Tetragonal SrVMnP2 from first principles

The starting structure is a calculated one from the Alexandria database (agm005022989).

How was it computed?
VASP relaxed the cell in PBEsol, with PBE PAW potentials (P, V_sv, Mn_pv, Sr_sv), a 520 eV cutoff, Gaussian smearing of 0.1 eV. A copy was also relaxed with the machine-learned potential PET-OMat-S.

Computing times, on virtual CPUs of a shared AMD EPYC server
Method | k-points | One run
PBEsol (VASP) | 10×10×10 | not given
SCAN+rVV10 (VASP) | 10×10×10 | not given
r2SCAN (our DFT code) | 10×10×10 | 1.8 min on 1 CPU
HSE06 (VASP) | 8×8×8 | not given
RPA@PBEsol (VASP) | n/a | not given
PET-OMat-S | n/a | under 1 s on 1 CPU
PBEsol+DMFT (w2dynamics) | 12×12×12 | not given
One run is the wall time to compute the 5-atom cell from scratch, at fixed geometry with those k-points, plus any analysis of its bands, orbitals and charges, which differs between methods. HSE06 (VASP) takes its exact exchange from every second k-point along each axis. The RPA's time for a cell covers about twenty starts of its program, on the primitive cell and several k-meshes, which count as one run. DMFT's k-points and times are for primitive cells, which can have fewer atoms, and one run covers its bands and all the iterations of its loop.

The formation energy's elemental references include antiferromagnetic fcc Mn and orthorhombic P. Bulk SrVMnP2 was computed with parallel spins. At its relaxed geometry under PBEsol, one antiparallel start ends within 15 meV per magnetic atom, so the true order is left open.

Where are the atoms?
The crystal is tetragonal (I-4m2). Its primitive cell in JSON:
{"lattice_angstrom": [[0.0, -3.759, 0.0], [-3.759, 0.0, 0.0], [1.8795, -1.8795, -6.1454]], "species": ["P", "P", "V", "Mn", "Sr"], "fractional": [[0.3622, 0.6378, 0.2755], [0.6378, 0.3622, 0.7245], [0.25, 0.25, 0.5], [0.75, 0.75, 0.5], [0.0, 0.0, 0.0]]}

What is known of its stability?
At 0 K, rVV10 in our DFT code finds no imaginary vibration at the zone centre, though r2SCAN in our DFT code finds it unstable, with imaginary vibration at the zone centre (down to 450i cm⁻¹). The RPA's numerical error is about 5 meV per atom in a crystal with a clear gap and 15 in one without (40 in a magnetic metal), or at times three times that, so it doesn't resolve smaller differences. Its formation energies count from magnetic elements whose own energies can be 0.1 to 0.2 eV per atom off. In RPA@PBEsol (VASP), at the PBEsol geometry and so with some strain energy, this crystal's formation energy from the elements is −0.859 eV/atom.

What does the calculation predict?
Property | Method and value
Formation energy (eV/atom) | PET-OMat-S gives −0.821
Volume per atom (Å³) | PET-OMat-S gives 18.35
Bulk modulus (GPa) | PET-OMat-S gives 56

The hybrid HSE06 in our DFT code has no result, as its electronic state failed the program's own checks. The hybrid HSE12s in our DFT code has no result, as its electronic state failed the program's own checks. Dynamical mean-field theory (PBEsol+DMFT in w2dynamics; U = 6 eV and J = 0.76 eV on Mn d; U = 4.9 eV and J = 0.64 eV on V d; a static U of 2 eV on P p) describes the paramagnet at 600 K. Such results depend on U and J, and some true Mott insulators stay metals. The paramagnet is a bad metal, in which d electrons of Mn scatter too strongly to form quasiparticles, so it has no mass enhancement. It has unscreened d moments of up to 1.8 μB.